Relaxed structures: La2CrO6

In La2CrO6, one O atom in 24 (site 3 of 3) was replaced by N or F. All runs used one cell of 36 atoms, in which the atoms and the lattice relaxed.

La2CrO6 (C2/c), relaxed in HSE06:
{"group": "C2/c", "cell": {"a": 14.476, "b": 4.39, "c": 8.445, "beta": 107.26}, "sites": [["Cr", "4e", 0, 0.4557, 0.25], ["La", "8f", 0.1702, 0.0067, 0.0849], ["O", "8f", 0.0011, 0.2358, 0.4058], ["O", "8f", 0.0966, 0.3367, 0.7975], ["O", "8f", 0.2443, 0.4799, 0.6224]]}

La2CrO6 (C2/c), relaxed in PBEsol:
{"group": "C2/c", "cell": {"a": 14.33, "b": 4.37, "c": 8.362, "beta": 107.25}, "sites": [["Cr", "4e", 0, 0.4599, 0.75], ["La", "8f", 0.1694, 0.0081, 0.5845], ["O", "8f", 0.0014, 0.2364, 0.9092], ["O", "8f", 0.0987, 0.329, 0.2979], ["O", "8f", 0.2433, 0.4791, 0.1217]]}

La2CrO6 (C2/c), relaxed in r2SCAN:
{"group": "C2/c", "cell": {"a": 14.443, "b": 4.403, "c": 8.447, "beta": 107.29}, "sites": [["Cr", "4e", 0, 0.4581, 0.25], ["La", "8f", 0.1697, 0.0077, 0.0847], ["O", "8f", 0.0013, 0.2368, 0.4074], ["O", "8f", 0.0977, 0.3329, 0.7975], ["O", "8f", 0.2436, 0.4791, 0.622]]}

La2CrO6 (C2/c), relaxed in r2SCAN+rVV10:
{"group": "C2/c", "cell": {"a": 14.364, "b": 4.389, "c": 8.411, "beta": 107.29}, "sites": [["Cr", "4e", 0, 0.4588, 0.25], ["La", "8f", 0.1694, 0.0086, 0.0846], ["O", "8f", 0.0015, 0.2369, 0.4081], ["O", "8f", 0.0983, 0.3317, 0.7974], ["O", "8f", 0.2433, 0.4789, 0.6217]]}

N substituting for O (site 3 of 3) in La2CrO6 (C2/c), 1 in 24, spin-polarized, relaxed in HSE06:
36
Lattice="7.1897 2.1979 -0.0209 -0.0119 8.8312 -0.0048 -2.5414 -4.4165 8.1304" pbc="T T T"
La 2.226 4.447 0.67
La 2.215 8.856 0.675
O 6.933 3.237 0.758
O -0.245 5.448 0.773
O 3.199 2.295 0.981
O 3.191 6.71 0.977
O 5.302 5.141 1.621
O 5.258 9.49 1.644
Cr -0.634 2.004 2.036
Cr -0.628 6.41 2.036
O 0.654 2.888 2.44
O 0.626 7.354 2.406
O 2.705 0.117 3.042
O 2.725 4.502 3.031
La 3.681 2.231 3.346
O 6.145 3.234 3.263
O -0.966 5.44 3.301
La 3.705 6.656 3.305
La 0.942 0.019 4.747
O 5.633 1.137 4.806
La 1.009 4.348 4.761
O 5.665 5.572 4.815
O 1.924 2.132 5.058
N 1.945 6.567 5.052
O 3.983 -0.761 5.673
O 3.99 3.704 5.678
Cr 5.256 0.168 6.061
Cr 5.264 4.616 6.07
O -0.651 -2.929 6.47
O -0.659 1.492 6.482
O 1.441 -0.066 7.148
O 1.431 4.313 7.139
O 4.876 1.133 7.32
La 2.411 2.175 7.442
O -2.305 3.379 7.353
La 2.399 -2.237 7.486

N substituting for O (site 3 of 3) in La2CrO6 (C2/c), 1 in 24, spin-polarized, relaxed in PBEsol:
36
Lattice="7.1123 2.1766 -0.0213 -0.0206 8.7744 -0.0069 -2.5105 -4.3876 8.0528" pbc="T T T"
O 6.874 3.212 0.728
La 2.185 4.421 0.658
O 6.865 7.595 0.713
La 2.174 8.803 0.667
O 3.147 2.282 0.97
O 3.138 6.665 0.955
O 5.212 5.131 1.594
O 5.16 9.457 1.627
Cr -0.624 2.014 2.018
Cr -0.629 6.388 2.014
O 0.675 2.92 2.417
O 0.642 7.341 2.391
O 2.688 0.114 3.029
O 2.709 4.484 3.005
La 3.646 2.225 3.319
O 6.08 3.213 3.26
O -0.962 5.404 3.293
La 3.684 6.617 3.277
La 0.914 -0.003 4.697
O 5.563 1.113 4.728
La 0.989 4.341 4.711
O -1.497 3.35 4.765
O 1.873 2.118 5
N 1.928 6.503 5.003
O 3.897 -0.812 5.615
O 3.912 3.638 5.614
Cr 5.189 0.134 6
Cr 5.206 4.559 6.01
O -0.618 -2.945 6.407
O -0.628 1.438 6.424
O 1.439 -0.078 7.074
O 1.427 4.29 7.076
O 4.811 1.112 7.271
O -2.283 3.353 7.31
La 2.399 -2.233 7.42
La 2.39 2.155 7.365

N substituting for O (site 3 of 3) in La2CrO6 (C2/c), 1 in 24, spin-polarized, relaxed in r2SCAN:
36
Lattice="7.1715 2.1986 -0.0246 -0.0168 8.8503 -0.0057 -2.5369 -4.4255 8.1308" pbc="T T T"
O 6.921 3.245 0.743
La 2.21 4.458 0.667
O 6.922 7.667 0.733
La 2.198 8.877 0.673
O 3.179 2.302 0.978
O 3.171 6.725 0.969
O 5.269 5.164 1.612
O 5.218 9.524 1.641
Cr -0.632 2.022 2.036
Cr -0.633 6.436 2.034
O 0.667 2.921 2.438
O 0.633 7.39 2.407
O 2.704 0.118 3.049
O 2.725 4.518 3.033
La 3.674 2.239 3.347
O 6.129 3.246 3.272
O -0.967 5.455 3.312
La 3.706 6.673 3.305
La 0.924 0.009 4.743
O 5.615 1.128 4.788
La 0.994 4.363 4.758
O 5.65 5.575 4.799
N 1.935 6.569 5.049
O 1.9 2.134 5.051
O 3.95 -0.787 5.672
O 3.96 3.685 5.673
Cr 5.239 0.15 6.058
Cr 5.247 4.61 6.067
O -0.636 -2.957 6.468
O -0.644 1.478 6.485
O 1.442 -0.075 7.145
O 1.43 4.32 7.14
O 4.862 1.125 7.329
La 2.406 2.175 7.436
O -2.307 3.381 7.365
La 2.403 -2.248 7.487

N substituting for O (site 3 of 3) in La2CrO6 (C2/c), 1 in 24, spin-polarized, relaxed in r2SCAN+rVV10:
36
Lattice="7.1321 2.1894 -0.0258 -0.0189 8.8203 -0.0059 -2.5234 -4.4101 8.0959" pbc="T T T"
O 6.886 3.235 0.733
La 2.192 4.445 0.664
O 6.882 7.641 0.721
La 2.181 8.849 0.669
O 3.155 2.293 0.973
O 3.147 6.702 0.961
O 5.232 5.151 1.602
O 5.176 9.493 1.634
Cr -0.629 2.02 2.027
Cr -0.633 6.419 2.024
O 0.669 2.92 2.427
O 0.631 7.376 2.394
O 2.693 0.114 3.041
O 2.714 4.505 3.022
La 3.655 2.235 3.335
O 6.094 3.235 3.263
O -0.961 5.438 3.303
La 3.691 6.655 3.29
La 0.912 0.003 4.72
La 0.983 4.349 4.736
O 5.583 1.12 4.76
O 5.619 5.554 4.77
O 1.883 2.125 5.026
N 1.921 6.541 5.025
O 3.917 -0.791 5.648
O 3.932 3.663 5.648
Cr 5.208 0.144 6.031
Cr 5.217 4.589 6.039
O -0.627 -2.955 6.439
O -0.633 1.469 6.457
O 1.437 -0.079 7.112
O 1.426 4.306 7.11
O 4.835 1.12 7.302
O -2.297 3.369 7.339
La 2.395 2.163 7.402
La 2.395 -2.245 7.456

F substituting for O (site 3 of 3) in La2CrO6 (C2/c), 1 in 24, spin-polarized, relaxed in HSE06:
36
Lattice="7.1598 2.186 -0.0198 -0.0283 8.8375 -0.0161 -2.5197 -4.4255 8.0743" pbc="T T T"
O 6.892 3.173 0.732
La 2.183 4.407 0.699
La 2.155 8.905 0.667
O -0.229 5.479 0.753
O 3.108 6.734 0.945
O 3.241 2.312 1.001
O 5.223 5.232 1.588
O 5.243 9.489 1.622
Cr 6.512 4.229 1.989
Cr -0.619 6.421 2.021
O 0.67 3 2.395
O 0.637 7.346 2.435
O 2.722 0.101 3.044
O 2.708 4.564 3.086
La 3.758 6.647 3.193
O -1.029 1.025 3.302
La 3.731 2.245 3.345
O -0.985 5.433 3.266
La 0.893 0.072 4.655
La 0.92 4.238 4.668
O 5.604 1.082 4.763
O 5.609 5.555 4.768
O 1.897 2.113 5.014
F 1.857 6.531 4.977
O 3.991 -0.834 5.644
O 3.983 3.642 5.647
Cr 5.243 0.121 6.027
Cr 5.246 4.572 6.019
O -0.612 -2.938 6.429
O -0.622 1.492 6.417
O 1.41 -0.143 7.027
O 1.448 4.335 7.053
O 4.851 1.101 7.267
O -2.298 3.337 7.298
La 2.379 2.147 7.419
La 2.454 -2.218 7.496

F substituting for O (site 3 of 3) in La2CrO6 (C2/c), 1 in 24, spin-polarized, relaxed in PBEsol:
36
Lattice="7.0883 2.1774 -0.018 -0.0243 8.791 -0.0176 -2.4937 -4.4047 7.9941" pbc="T T T"
La 2.151 8.833 0.648
O 6.843 3.19 0.72
La 2.165 4.431 0.657
O -0.233 5.439 0.71
O 3.144 6.71 0.942
O 3.161 2.307 0.975
O 5.151 5.141 1.575
O 5.175 9.536 1.598
Cr 6.455 4.209 1.975
Cr -0.615 6.416 1.994
O 0.669 2.972 2.365
O 0.68 7.337 2.418
O 2.699 0.107 3.028
O 2.659 4.549 3.046
O -1.004 5.393 3.244
La 3.713 6.641 3.214
O -1.011 1.046 3.278
La 3.669 2.234 3.315
La 0.88 0.034 4.646
La 0.861 4.245 4.636
O 5.557 1.113 4.689
O 5.553 5.515 4.689
O 1.842 2.104 4.944
F 1.828 6.489 4.942
O 3.918 -0.858 5.579
O 3.91 3.575 5.599
Cr 5.201 0.107 5.954
Cr 5.192 4.529 5.974
O -0.561 -2.972 6.337
O -0.582 1.439 6.377
O 1.441 -0.14 6.973
O 1.45 4.308 6.98
O -2.269 -1.089 7.248
La 2.415 2.152 7.308
O -2.274 3.348 7.257
La 2.43 -2.245 7.42

F substituting for O (site 3 of 3) in La2CrO6 (C2/c), 1 in 24, spin-polarized, relaxed in r2SCAN:
36
Lattice="7.15 2.1897 -0.0208 -0.0298 8.8577 -0.0155 -2.5168 -4.4346 8.0731" pbc="T T T"
O 6.89 3.184 0.722
La 2.176 4.429 0.692
O -0.235 5.492 0.738
La 2.147 8.926 0.666
O 3.102 6.754 0.943
O 3.226 2.322 0.995
O 5.204 5.246 1.585
O 5.217 9.53 1.622
Cr 6.504 4.244 1.987
Cr -0.62 6.446 2.02
O 0.679 3.018 2.392
O 0.653 7.378 2.431
O 2.724 0.105 3.048
O 2.705 4.581 3.093
La 3.747 6.673 3.206
O -1.032 1.035 3.312
La 3.724 2.257 3.344
O -0.986 5.449 3.279
La 0.886 0.061 4.658
O 5.599 1.083 4.748
La 0.904 4.253 4.672
O 5.591 5.559 4.755
O 1.884 2.115 5.009
F 1.842 6.547 4.972
O 3.972 -0.854 5.639
O 3.96 3.626 5.656
Cr 5.24 0.109 6.022
Cr 5.235 4.571 6.023
O -0.589 -2.966 6.418
O -0.606 1.484 6.426
O 1.418 -0.145 7.025
O 1.456 4.345 7.053
O 4.851 1.095 7.278
O -2.301 3.345 7.313
La 2.389 2.152 7.412
La 2.455 -2.232 7.488

F substituting for O (site 3 of 3) in La2CrO6 (C2/c), 1 in 24, spin-polarized, relaxed in r2SCAN+rVV10:
36
Lattice="7.1142 2.18 -0.0206 -0.0323 8.8274 -0.0158 -2.503 -4.4189 8.0386" pbc="T T T"
O 6.859 3.17 0.716
La 2.164 4.42 0.687
O -0.237 5.473 0.727
La 2.133 8.898 0.662
O 3.081 6.731 0.936
O 3.204 2.314 0.988
O 5.168 5.225 1.577
O 5.182 9.5 1.614
Cr 6.469 4.229 1.979
Cr -0.62 6.428 2.009
O 0.678 3.013 2.379
O 0.656 7.358 2.417
O 2.715 0.103 3.04
O 2.692 4.566 3.085
La 3.726 6.658 3.199
O -1.028 1.033 3.304
La 3.703 2.255 3.331
O -0.981 5.433 3.27
La 0.878 0.053 4.639
O 5.57 1.077 4.722
La 0.891 4.24 4.654
O 5.558 5.538 4.728
F 1.824 6.524 4.947
O 1.873 2.106 4.986
O 3.948 -0.863 5.615
O 3.933 3.604 5.638
Cr 5.216 0.103 5.995
Cr 5.209 4.55 5.999
O -0.573 -2.959 6.386
O -0.594 1.475 6.399
O 1.416 -0.147 6.994
O 1.453 4.331 7.024
O 4.828 1.088 7.253
O -2.287 3.334 7.289
La 2.383 2.141 7.377
La 2.446 -2.231 7.451
